Relaxed structures: AuCu6In

In AuCu6In, every Au atom was replaced by Ni, Ag, Cd or Pt. Each began in the structure of AuCu6In, and the atoms and the lattice relaxed within its symmetry.

AuCu6In (P-6m2), relaxed in PBEsol (VASP):
{"group": "P-6m2", "cell": {"a": 5.332, "c": 4.294}, "sites": [["Au", "1e", "2/3", "1/3", 0], ["Cu", "3j", 0.1753, 0.3506, 0], ["Cu", "3k", 0.0129, 0.5064, 0.5], ["In", "1b", 0, 0, 0.5]]}

NiCu6In (P-6m2), relaxed in PBEsol (VASP):
{"group": "P-6m2", "cell": {"a": 5.202, "c": 4.215}, "sites": [["Cu", "3j", 0.1749, 0.3498, 0], ["Cu", "3k", 0.5023, 0.0046, 0.5], ["In", "1b", 0, 0, 0.5], ["Ni", "1e", "2/3", "1/3", 0]]}

CdCu6In (P-6m2), relaxed in PBEsol (VASP):
{"group": "P-6m2", "cell": {"a": 5.381, "c": 4.306}, "sites": [["Cd", "1e", "2/3", "1/3", 0], ["Cu", "3j", 0.1759, 0.3518, 0], ["Cu", "3k", 0.0184, 0.5092, 0.5], ["In", "1b", 0, 0, 0.5]]}

PtCu6In (P-6m2), relaxed in PBEsol (VASP):
{"group": "P-6m2", "cell": {"a": 5.278, "c": 4.283}, "sites": [["Cu", "3j", 0.1748, 0.3496, 0], ["Cu", "3k", 0.0051, 0.5025, 0.5], ["In", "1b", 0, 0, 0.5], ["Pt", "1e", "2/3", "1/3", 0]]}

NiCu6In (P-6m2), held on the lattice of AuCu6In, relaxed in r2SCAN (VASP):
{"group": "P-6m2", "cell": {"a": 5.367, "c": 4.313}, "sites": [["Cu", "3j", 0.1766, 0.3531, 0], ["Cu", "3k", 0.5033, 0.0066, 0.5], ["In", "1b", 0, 0, 0.5], ["Ni", "1e", "2/3", "1/3", 0]]}

NiCu6In (P-6m2), held on the lattice of AuCu6In, relaxed in PBEsol (VASP):
{"group": "P-6m2", "cell": {"a": 5.332, "c": 4.294}, "sites": [["Cu", "3j", 0.1762, 0.3523, 0], ["Cu", "3k", 0.503, 0.006, 0.5], ["In", "1b", 0, 0, 0.5], ["Ni", "1e", "2/3", "1/3", 0]]}
